RbCsZn2AsP (C2/m)

This crystal was built from RbKZn2P2 (P-3m1) by replacing K by Cs, then replacing 50% of the P by As in an ordered pattern.

The geometry is from HSE06 (our DFT code, 420 eV cutoff) under symmetry constraints. Values from r2SCAN (our DFT code) and the machine-learned potential PET-MAD-S 1.6 follow a separate relaxation.

Computing times, on virtual CPUs of a shared AMD EPYC server
Method | k-points | One run
HSE06 (our DFT code) | 4×4×4 | 67 s on 4 CPUs
r2SCAN (our DFT code) | 6×6×6 | 90 s on 2 CPUs
r2SCAN+D3(BJ) (GPAW) | 6×6×6 | not given
PET-MAD-S 1.6 | n/a | under 1 s on 1 CPU
One run is the wall time to compute the 12-atom cell from scratch, at fixed geometry with those k-points, plus any analysis of its bands, orbitals and charges, which differs between methods. Semilocal runs correct the energies, forces and stresses of HSE06 (our DFT code) for a coarse k-mesh, and a single run's time leaves them out.

The formation energy's elemental references include orthorhombic P. The HSE06 k-mesh is coarse, which can put its gap about 0.05 eV off.

The crystal is monoclinic (C2/m). Its primitive cell in fractional coordinates:
a, b, c = 4.195, 7.271, 12.107 Å; α, β, γ = 107.47°, 80.02°, 90°
As 0.1213 0.2125 0.7574
As 0.8787 0.7875 0.2426
P 0.6202 0.7122 0.7595
P 0.3798 0.2878 0.2405
Cs 0.7494 0.2533 0.5013
Cs 0.2506 0.7467 0.4987
Zn 0.3793 0.9627 0.2415
Zn 0.8798 0.4453 0.2405
Zn 0.6207 0.0373 0.7585
Zn 0.1202 0.5547 0.7595
Rb 0 0 0
Rb 0.5 0.5 0

Property | Method and value
Band gap (eV) | HSE06 gives 1.20, r2SCAN gives 0.85
Formation energy (eV/atom) | HSE06 gives −0.495, r2SCAN gives −0.557, PET-MAD-S 1.6 gives −0.571
Volume per atom (Å³) | HSE06 gives 28.87, r2SCAN gives 28.36, PET-MAD-S 1.6 gives 28.21
Bulk modulus (GPa) | PET-MAD-S 1.6 gives 36
Harmonic-mean hole mass (m_e) | r2SCAN gives 0.18

In HSE06 the gap is direct in this ordered cell. LDA in the program GPAW disagrees on the band gap, giving 0.27 eV. Local-orbital PBEsol in the program CP2K disagrees on the band gap, giving 0.35 eV. The hybrid DD-PBE0+SOC in our DFT code has no result, as it needs a permittivity, and no sound one was reached.

At 0 K, HSE06 finds no imaginary vibration at the zone centre.